Computed properties of HfZr2Ta2N5 (R-3m)

HfZr2Ta2N5 was built from HfZr2V2N5 (R-3m; itself made from ZrN by substitution) by replacing V by Ta.

How was it computed?
Structure relaxed by PBEsol in the program VASP. Relaxed separately: the machine-learned potential PET-MAD-S 1.6.

Computing times, on virtual CPUs of a shared server
Method | k-points | One run
PBEsol (VASP) | 12×12×12 | 2.7 min on 6 CPUs
rSCAN (VASP) | 12×12×12 | 3.8 min on 12 CPUs
PET-MAD-S 1.6 | n/a | under 1 s on 1 CPU
One run is the wall time to compute the 10-atom cell from scratch, at fixed geometry with those k-points, plus any analysis of its bands, orbitals and charges, which differs between methods.

The density of states is a broadened average over interpolated bands, and can be 20% or more from the value at the Fermi level itself.

Where are the atoms?
data_HfZr2Ta2N5
_symmetry_space_group_name_H-M 'R-3m'
_symmetry_Int_Tables_number 166
_cell_length_a 3.158
_cell_length_b 3.158
_cell_length_c 38.682
_cell_angle_alpha 90
_cell_angle_beta 90
_cell_angle_gamma 120
loop_
_atom_site_label
_atom_site_fract_x
_atom_site_fract_y
_atom_site_fract_z
N1 0 0 0
N2 0 0 0.4029
N3 0 0 0.1998
Ta1 0 0 0.1009
Zr1 0 0 0.2989
Hf1 0 0 0.5

What does the calculation predict?
Method | Formation energy (eV/atom) | Volume per atom (Å³) | Bulk modulus (GPa) | Density of states at E_F (states/eV per atom)
PBEsol | −1.632 | 11.14 | n/a | 0.34
PET-MAD-S 1.6 | −1.579 | 11.44 | 241 | n/a

It has no band gap in PBEsol, and the states at the Fermi level are mainly Ta d and Zr d.

What is known of its stability?
At 0 K, PET-MAD-S 1.6 finds it unstable, with imaginary vibration in a supercell of 40 atoms (down to 184i cm⁻¹).